Relaxed structures: SrIrGe2

Biaxial strain was applied to SrIrGe2 in the (0001) plane. Positive strain is tensile. Indices refer to the conventional cell of the ordered crystal (R-3m). The atoms and the rest of the lattice relaxed, so that the only stress is the imposed one.

SrIrGe2 (R-3m), relaxed in LDA (VASP):
{"group": "R-3m", "cell": {"a": 4.153, "c": 16.271}, "sites": [["Ge", "6c", 0, 0, 0.2153], ["Ir", "3b", 0, 0, 0.5], ["Sr", "3a", 0, 0, 0]]}

SrIrGe2 (R-3m), relaxed in vdW-DF3-opt1 (Quantum ESPRESSO):
{"group": "R-3m", "cell": {"a": 4.181, "c": 16.411}, "sites": [["Ge", "6c", 0, 0, 0.2154], ["Ir", "3b", 0, 0, 0.5], ["Sr", "3a", 0, 0, 0]]}

SrIrGe2 (R-3m), relaxed in HSE06 (our DFT code):
{"group": "R-3m", "cell": {"a": 4.17, "c": 16.867}, "sites": [["Ge", "6c", 0, 0, 0.2132], ["Ir", "3b", 0, 0, 0.5], ["Sr", "3a", 0, 0, 0]]}

SrIrGe2 (R-3m), relaxed in HSE12s (our DFT code):
{"group": "R-3m", "cell": {"a": 4.161, "c": 16.91}, "sites": [["Ge", "6c", 0, 0, 0.2128], ["Ir", "3b", 0, 0, 0.5], ["Sr", "3a", 0, 0, 0]]}

SrIrGe2 (R-3m), +0.75% biaxial strain in the (0001) plane, relaxed in PBEsol (our DFT code):
{"group": "R-3m", "cell": {"a": 4.203, "c": 16.31}, "sites": [["Ge", "6c", 0, 0, 0.2137], ["Ir", "3b", 0, 0, 0.5], ["Sr", "3a", 0, 0, 0]]}

SrIrGe2 (R-3m), +0.75% biaxial strain in the (0001) plane, relaxed in LDA (VASP):
{"group": "R-3m", "cell": {"a": 4.184, "c": 16.142}, "sites": [["Ge", "6c", 0, 0, 0.2149], ["Ir", "3b", 0, 0, 0.5], ["Sr", "3a", 0, 0, 0]]}

SrIrGe2 (R-3m), +0.75% biaxial strain in the (0001) plane, relaxed in r2SCAN (VASP):
{"group": "R-3m", "cell": {"a": 4.217, "c": 16.668}, "sites": [["Ge", "6c", 0, 0, 0.2129], ["Ir", "3b", 0, 0, 0.5], ["Sr", "3a", 0, 0, 0]]}

SrIrGe2 (R-3m), +0.75% biaxial strain in the (0001) plane, relaxed in HSE06 (our DFT code):
{"group": "R-3m", "cell": {"a": 4.201, "c": 16.72}, "sites": [["Ge", "6c", 0, 0, 0.2127], ["Ir", "3b", 0, 0, 0.5], ["Sr", "3a", 0, 0, 0]]}

SrIrGe2 (R-3m), +0.75% biaxial strain in the (0001) plane, relaxed in HSE12s (our DFT code):
{"group": "R-3m", "cell": {"a": 4.191, "c": 16.774}, "sites": [["Ge", "6c", 0, 0, 0.2124], ["Ir", "3b", 0, 0, 0.5], ["Sr", "3a", 0, 0, 0]]}

SrIrGe2 (R-3m), +1.5% biaxial strain in the (0001) plane, relaxed in PBEsol (our DFT code):
{"group": "R-3m", "cell": {"a": 4.235, "c": 16.199}, "sites": [["Ge", "6c", 0, 0, 0.2132], ["Ir", "3b", 0, 0, 0.5], ["Sr", "3a", 0, 0, 0]]}

SrIrGe2 (R-3m), +1.5% biaxial strain in the (0001) plane, relaxed in LDA (VASP):
{"group": "R-3m", "cell": {"a": 4.215, "c": 16.026}, "sites": [["Ge", "6c", 0, 0, 0.2144], ["Ir", "3b", 0, 0, 0.5], ["Sr", "3a", 0, 0, 0]]}

SrIrGe2 (R-3m), +1.5% biaxial strain in the (0001) plane, relaxed in r2SCAN (VASP):
{"group": "R-3m", "cell": {"a": 4.248, "c": 16.563}, "sites": [["Ge", "6c", 0, 0, 0.2125], ["Ir", "3b", 0, 0, 0.5], ["Sr", "3a", 0, 0, 0]]}

SrIrGe2 (R-3m), +1.5% biaxial strain in the (0001) plane, relaxed in HSE06 (our DFT code):
{"group": "R-3m", "cell": {"a": 4.232, "c": 16.573}, "sites": [["Ge", "6c", 0, 0, 0.2122], ["Ir", "3b", 0, 0, 0.5], ["Sr", "3a", 0, 0, 0]]}

SrIrGe2 (R-3m), +1.5% biaxial strain in the (0001) plane, relaxed in HSE12s (our DFT code):
{"group": "R-3m", "cell": {"a": 4.222, "c": 16.632}, "sites": [["Ge", "6c", 0, 0, 0.2119], ["Ir", "3b", 0, 0, 0.5], ["Sr", "3a", 0, 0, 0]]}

SrIrGe2 (R-3m), +2.25% biaxial strain in the (0001) plane, relaxed in PBEsol (our DFT code):
{"group": "R-3m", "cell": {"a": 4.266, "c": 16.096}, "sites": [["Ge", "6c", 0, 0, 0.2128], ["Ir", "3b", 0, 0, 0.5], ["Sr", "3a", 0, 0, 0]]}

SrIrGe2 (R-3m), +2.25% biaxial strain in the (0001) plane, relaxed in LDA (VASP):
{"group": "R-3m", "cell": {"a": 4.247, "c": 15.916}, "sites": [["Ge", "6c", 0, 0, 0.2139], ["Ir", "3b", 0, 0, 0.5], ["Sr", "3a", 0, 0, 0]]}

SrIrGe2 (R-3m), +2.25% biaxial strain in the (0001) plane, relaxed in vdW-DF3-opt1 (Quantum ESPRESSO):
{"group": "R-3m", "cell": {"a": 4.275, "c": 16.05}, "sites": [["Ge", "6c", 0, 0, 0.2142], ["Ir", "3b", 0, 0, 0.5], ["Sr", "3a", 0, 0, 0]]}

SrIrGe2 (R-3m), +2.25% biaxial strain in the (0001) plane, relaxed in r2SCAN (VASP):
{"group": "R-3m", "cell": {"a": 4.28, "c": 16.466}, "sites": [["Ge", "6c", 0, 0, 0.2122], ["Ir", "3b", 0, 0, 0.5], ["Sr", "3a", 0, 0, 0]]}

SrIrGe2 (R-3m), +2.25% biaxial strain in the (0001) plane, relaxed in HSE06 (our DFT code):
{"group": "R-3m", "cell": {"a": 4.263, "c": 16.445}, "sites": [["Ge", "6c", 0, 0, 0.2117], ["Ir", "3b", 0, 0, 0.5], ["Sr", "3a", 0, 0, 0]]}

SrIrGe2 (R-3m), +2.25% biaxial strain in the (0001) plane, relaxed in HSE12s (our DFT code):
{"group": "R-3m", "cell": {"a": 4.253, "c": 16.498}, "sites": [["Ge", "6c", 0, 0, 0.2114], ["Ir", "3b", 0, 0, 0.5], ["Sr", "3a", 0, 0, 0]]}

SrIrGe2 (R-3m), +2.25% biaxial strain in the (0001) plane, other dimensions held, relaxed in PBEsol (our DFT code):
{"group": "R-3m", "cell": {"a": 4.266, "c": 16.434}, "sites": [["Ge", "6c", 0, 0, 0.2122], ["Ir", "3b", 0, 0, 0.5], ["Sr", "3a", 0, 0, 0]]}

SrIrGe2 (R-3m), +2.25% biaxial strain in the (0001) plane, other dimensions held, relaxed in LDA (VASP):
{"group": "R-3m", "cell": {"a": 4.247, "c": 16.271}, "sites": [["Ge", "6c", 0, 0, 0.2133], ["Ir", "3b", 0, 0, 0.5], ["Sr", "3a", 0, 0, 0]]}

SrIrGe2 (R-3m), +2.25% biaxial strain in the (0001) plane, other dimensions held, relaxed in r2SCAN (VASP):
{"group": "R-3m", "cell": {"a": 4.28, "c": 16.787}, "sites": [["Ge", "6c", 0, 0, 0.2118], ["Ir", "3b", 0, 0, 0.5], ["Sr", "3a", 0, 0, 0]]}

SrIrGe2 (R-3m), +2.25% biaxial strain in the (0001) plane, other dimensions held, relaxed in HSE06 (our DFT code):
{"group": "R-3m", "cell": {"a": 4.263, "c": 16.866}, "sites": [["Ge", "6c", 0, 0, 0.2113], ["Ir", "3b", 0, 0, 0.5], ["Sr", "3a", 0, 0, 0]]}

SrIrGe2 (R-3m), +2.25% biaxial strain in the (0001) plane, other dimensions held, relaxed in HSE12s (our DFT code):
{"group": "R-3m", "cell": {"a": 4.253, "c": 16.915}, "sites": [["Ge", "6c", 0, 0, 0.2111], ["Ir", "3b", 0, 0, 0.5], ["Sr", "3a", 0, 0, 0]]}
